Cs3KLi2Sb2 (Pm)

Cs3KLi2Sb2 was modelled from K2LiBi (Cmcm) by replacing Bi by Sb, then replacing 75% of the K by Cs in an ordered pattern.

VASP relaxed the cell in HSE06, with PBE PAW potentials (Li_sv, K_sv, Sb_GW, Cs_sv), a 520 eV cutoff, Gaussian smearing of 0.02 eV, 25% exact exchange screened at 0.2 1/Å, and energies, forces and stresses corrected to twice the k-points along each axis by r2SCAN's change. A copy was also relaxed with r2SCAN (VASP).

Computing times, on virtual CPUs of a shared AMD EPYC server
Method | k-points | One run
HSE06 (VASP) | 3×3×3 | 4.9 min on 16 CPUs
r2SCAN (VASP) | 4×4×4 | 4.5 min on 6 CPUs
r2SCANh (VASP) | 2×2×3 | 4.1 min on 6 CPUs
One run is the wall time to compute the 8-atom cell from scratch, at fixed geometry with those k-points, plus any analysis of its bands, orbitals and charges, which differs between methods. Semilocal runs correct the energies, forces and stresses of HSE06 (VASP) for a coarse k-mesh, and a single run's time leaves them out.

Spin-orbit coupling is left out of the properties listed below, though the crystal holds Sb. The HSE06 k-mesh is coarse, which can put its gap about 0.05 eV off.

{"space_group": "Pm (No. 6)", "abc_angstrom": [6.954, 6.617, 7.555], "angles": [90, 104.84, 90], "sites": [["Li", "2c", 0.9994, 0.2493, 0.0026], ["Cs", "1b", 0.5426, 0.5, 0.1887], ["Cs", "1a", 0.4513, 0, 0.8081], ["Cs", "1a", 0.7979, 0, 0.4821], ["K", "1b", 0.2025, 0.5, 0.5152], ["Sb", "1b", 0.7795, 0.5, 0.7517], ["Sb", "1a", 0.2273, 0, 0.2491]]}

Property | HSE06 | r2SCAN
Band gap (eV) | 1.41 | 1.30
Formation energy (eV/atom) | −0.528 | −0.612
Volume per atom (Å³) | 42.00 | 41.91

In HSE06 the gap is indirect; the conduction edge is mainly Sb s and Cs s. Local-orbital PBEsol+D3 in the program SIESTA disagrees on the band gap, giving 0.78 eV. PBEsol in the program VASP disagrees on the band gap, giving 0.87 eV. TASK in the program GPAW has no result, as it didn't converge within the allowed steps.

At 0 K, the machine-learned potential PET-MAD-S 1.6 finds no imaginary vibration in a supercell of 64 atoms. Its HSE06 energy of mixing from K2LiSb and Cs2LiSb in the Cmcm structure is +10 meV/atom.